Mg2LaTaN4 (I-4m2)

The starting structure is that of MgZrN2 (I4_1/amd), with Zr replaced by equal parts of La and Ta in one ordered arrangement.

PBEsol: plane-wave DFT (VASP), gave the structure
PET-OMat-S: machine-learned potential, relaxed for itself
r2SCAN: meta-GGA DFT (VASP), at the PBEsol geometry

Computing times, on virtual CPUs of a shared server
Method | k-points | One run
PBEsol (VASP) | 11×11×11 | 4.8 min on 2 CPUs
r2SCAN (VASP) | 11×11×11 | 10 min on 8 CPUs
PET-OMat-S | n/a | under 1 s on 1 CPU
One run is the wall time to compute the 8-atom cell from scratch, at fixed geometry with those k-points, plus any analysis of its bands, orbitals and charges, which differs between methods.

A machine-learned potential finds that this structure, once disturbed, distorts and gains at least 101 meV per atom. In PBEsol, the valence edge lies off the points of symmetry and was only roughly located, which at times puts the hole mass 10% or more off.

The crystal is tetragonal (I-4m2). Its primitive cell in fractional coordinates:
a, b, c = 5.988, 5.988, 5.988 Å; α, β, γ = 136.26°, 136.26°, 63.58°
N 0.493 0.993 0.5
N 0.2013 0.2013 0
N 0.007 0.507 0.5
N 0.7987 0.7987 0
Mg 0.5 0.5 0
Mg 0.25 0.75 0.5
La 0.75 0.25 0.5
Ta 0 0 0

La has 6 N at 2.29 to 2.62 Å; Ta has 6 N at 2.05 to 2.23 Å.

Property | Method and value
Band gap (eV) | PBEsol gives 0.33, r2SCAN gives 0.71
Formation energy (eV/atom) | PBEsol gives −1.075, PET-OMat-S gives −0.985
Volume per atom (Å³) | PBEsol gives 12.66, PET-OMat-S gives 13.10
Harmonic-mean electron mass (m_e) | PBEsol gives 0.226
Harmonic-mean hole mass (m_e) | PBEsol gives 0.57

In PBEsol the gap is indirect; the valence edge is mainly N p; the conduction edge is mainly Ta d.

At 0 K, PET-OMat-S finds it unstable, with imaginary vibration at the zone centre (down to 223i cm⁻¹).